Relaxed structures: Hf5CN4

One point defect at a time was put into Hf5CN4: Hf vacancy (site 2 of 3); H interstitial. The perfect cell has 30 atoms. Its lattice was held, and the atoms relaxed.

A neutral Hf vacancy (site 2 of 3) in Hf5CN4 (R-3m), 30-atom cell, relaxed in PBEsol (VASP):
{"group": "C2/m", "cell": {"a": 5.537, "b": 9.59, "c": 13.134, "beta": 98.08}, "sites": [["C", "2b", 0, 0.5, 0], ["C", "4g", 0, 0.1664, 0], ["Hf", "4h", 0, 0.3334, 0.5], ["Hf", "4i", 0.1118, 0.5, 0.3055], ["Hf", "4i", 0.199, 0, 0.1006], ["Hf", "8j", 0.0967, 0.1617, 0.3056], ["Hf", "8j", 0.2006, 0.3339, 0.1], ["N", "4i", 0.0989, 0, 0.7971], ["N", "4i", 0.1889, 0.5, 0.6021], ["N", "8j", 0.0983, 0.3335, 0.7943], ["N", "8j", 0.2067, 0.1725, 0.6023]]}

A neutral H interstitial in Hf5CN4 (R-3m), 30-atom cell, relaxed in PBEsol (VASP):
31
Lattice="-4.7951 -2.7685 0 4.7951 -2.7685 0 1.5984 0.9228 13.0035" pbc="T T T"
C -1.598 -2.768 0.005
C 1.599 -2.769 0.005
Hf -3.209 -1.853 1.296
Hf 3.21 -1.854 1.298
Hf -0.001 -1.83 1.298
H 0.001 0.001 1.972
N -0.001 -3.568 2.688
N -1.704 -0.984 2.688
N 1.705 -0.985 2.688
Hf 0 0 3.9
Hf -1.6 -2.767 3.95
Hf 1.599 -2.77 3.95
N -3.207 -1.852 5.212
N 3.208 -1.852 5.211
N 0 -1.833 5.211
Hf 0.001 -3.699 6.509
Hf -1.594 -0.92 6.51
Hf 1.592 -0.918 6.509
N -1.596 -2.77 7.797
N 1.598 -2.766 7.797
N -0.002 -0.001 7.802
Hf -3.197 -1.846 9.067
Hf 0 -1.846 9.067
Hf 3.197 -1.846 9.067
N -0.001 -3.69 10.341
N -1.598 -0.923 10.343
N 1.599 -0.924 10.341
Hf -1.597 -2.769 11.696
Hf 1.599 -2.768 11.696
Hf 0 0 11.693
C -3.197 -1.846 12.904
